Na2Hf2O5 (C2/m)

This crystal was modelled from K2Ti2O5 (C2/m) by replacing K by Na, then replacing Ti by Hf.

How was it computed?
We optimised the atoms and lattice with plane-wave r2SCAN in our DFT code, keeping the symmetry. We then ran the hybrid HSE06 (VASP) on the result. For comparison we relaxed it with PBEsol (our DFT code).

Computing times, on virtual CPUs of a shared AMD EPYC server
Method | k-points | One run
r2SCAN (our DFT code) | 7×7×4 | 69 s on 1 CPU
PBEsol (our DFT code) | 7×7×4 | 44 s on 1 CPU
r2SCAN+D3(BJ)-ATM (our DFT code) | 7×7×4 | 61 s on 1 CPU
PBE0 (our DFT code) | 4×4×3 | 1.8 min on 1 CPU
HSE06 (VASP) | 4×4×3 | not given
One run is the wall time to compute the 9-atom cell from scratch, at fixed geometry with those k-points, plus any analysis of its bands, orbitals and charges, which differs between methods.

Where are the atoms?
The crystal is monoclinic (C2/m). Its primitive cell in extended XYZ format, in Å:
9
Lattice="6.2967 -1.9291 0.4185 6.2967 1.9291 0.4185 -0.7958 0 6.0249" pbc="T T T"
O 0 0 0
O 1.421 0 3.733
O 10.377 0 3.129
O 3.236 0 6.199
O 8.562 0 0.663
Na 3.946 0 3.862
Na 7.851 0 2.999
Hf 1.128 0 5.584
Hf 10.67 0 1.277

Na has 4 O at 2.25 to 2.53 Å; Hf has 5 O at 1.87 to 2.20 Å.

What does the calculation predict?
Band gap (eV): r2SCAN gives 4.08, HSE06 gives 5.07, PBEsol gives 3.51
Formation energy (eV/atom): r2SCAN gives −2.976, PBEsol gives −2.775
Volume per atom (Å³): r2SCAN gives 16.41, PBEsol gives 16.47
Mean static permittivity: PBEsol gives 9.4
Bulk modulus (GPa): PBEsol gives 46
Harmonic-mean electron mass (m_e): r2SCAN gives 0.530, PBEsol gives 0.524

In r2SCAN the gap is direct; the valence edge is mainly O p; the conduction edge is mainly Na s and O s. Local-orbital PBEsol in the program CP2K has no result, as its relaxation didn't settle in 14 steps.

What is known of its stability?
At 0 K, r2SCAN finds no imaginary vibration at the zone centre.